Relaxed structures: SnGeSi4N8

One point defect at a time was put into SnGeSi4N8: N vacancy (next to 3 Si and 1 Sn); N vacancy (next to 1 Ge and 3 Si). The perfect cell has 28 atoms. Its lattice was held, and the atoms relaxed.

A neutral N vacancy (next to 3 Si and 1 Sn) in SnGeSi4N8 (R3m), 28-atom cell, relaxed in PBE (VASP):
27
Lattice="-5.7024 0 0 -2.8512 -4.9384 0 2.8512 -1.6461 9.5127" pbc="T T T"
Ge -8.457 -4.882 0.092
N -6.929 -4 0.678
N -4.28 -4.015 0.764
N -5.617 -1.699 0.764
N -2.749 -1.587 0.758
Si -5.668 -4.88 1.715
Si -1.358 -2.469 1.715
Si -4.24 -2.448 1.824
N -5.688 -3.284 2.828
N -2.81 -3.253 2.835
N -4.222 -0.808 2.835
N -1.413 -0.816 2.825
Si -2.839 -4.931 3.465
Sn -2.803 -1.618 4.149
Ge -0.121 -3.362 4.809
N -2.94 -4.99 5.409
N -4.302 -2.484 5.441
N -5.834 -5.064 5.636
N -1.6 -2.521 5.636
Si -1.611 -5.918 6.434
Si -3.079 -3.375 6.434
Si -4.416 -5.842 6.713
N -4.296 -4.164 7.614
N -2.949 -1.703 7.627
N -0.052 -1.639 7.614
Si 0.051 -3.263 8.402
Sn -2.419 -4.689 8.691

A neutral N vacancy (next to 1 Ge and 3 Si) in SnGeSi4N8 (R3m), 28-atom cell, spin-polarized, relaxed in PBE (VASP):
27
Lattice="-5.7024 0 0 -2.8512 -4.9384 0 2.8512 -1.6461 9.5127" pbc="T T T"
Ge -2.851 -4.938 0.039
N -2.851 -1.646 0.659
N -7.041 -4.065 0.824
N -4.364 -4.065 0.824
N -5.702 -1.747 0.824
Si -5.702 -4.991 1.717
Si -4.232 -2.443 1.717
Si -1.471 -2.443 1.717
N -2.851 -3.257 2.826
N -4.246 -0.841 2.826
N -1.456 -0.841 2.826
Si -2.851 -4.938 3.515
Sn -2.851 -1.646 4.197
Ge -5.702 -3.292 4.727
N -2.851 -4.938 5.423
N -5.702 -5.028 5.58
N -4.2 -2.425 5.58
N -1.503 -2.425 5.58
Si -4.295 -5.772 6.532
Si -1.407 -5.772 6.532
Si -2.851 -3.271 6.532
N -4.245 -4.134 7.596
N -1.457 -4.134 7.596
N -2.851 -1.646 7.604
N 0 -1.609 7.596
Si 0 -3.292 8.154
Sn -2.851 -4.938 8.91
